Hexagonal PtSc2SnO6 from first principles

PtSc2SnO6 was derived from NiIn2SnO6 (P-6m2; itself made from InFeO3 by substitution) by replacing In by Sc, then replacing Ni by Pt.

PBEsol: plane-wave DFT (GPAW), gave the structure
MACE-MPA-0: machine-learned potential, relaxed for itself

Computing times, on virtual CPUs of a shared server
Method | k-points | One run
PBEsol (GPAW) | 11×11×3 | 2.5 min on 4 CPUs
r2SCAN (VASP) | 11×11×3 | not given
MACE-MPA-0 | n/a | under 1 s on 1 CPU
One run is the wall time to compute the 10-atom cell from scratch, at fixed geometry with those k-points, plus any analysis of its bands, orbitals and charges, which differs between methods.

A machine-learned potential finds that this structure, once disturbed, distorts and gains at least 100 meV per atom.

The crystal is hexagonal (P-6m2). Its primitive cell in POSCAR format:
PtSc2SnO6
1.0
-3.5383 0 0
1.7692 -3.0643 0
0 0 11.5479
O Pt Sc Sn
6 1 2 1
Direct
0.6667 0.3333 0.5
0.6667 0.3333 0
0.3333 0.6667 0.1794
0 0 0.6741
0.3333 0.6667 0.8206
0 0 0.3259
0 0 0.5
0.6667 0.3333 0.2689
0.6667 0.3333 0.7311
0.3333 0.6667 0

Sc has 6 O at 2.15 to 2.29 Å; Sn has 5 O at 2.04 to 2.07 Å; Pt has 5 O at 2.01 to 2.04 Å.

Method | Formation energy (eV/atom) | Volume per atom (Å³)
PBEsol | −2.071 | 12.52
MACE-MPA-0 | n/a | 13.22

It has no band gap in PBEsol.

At 0 K, MACE-MPA-0 finds it unstable against strain.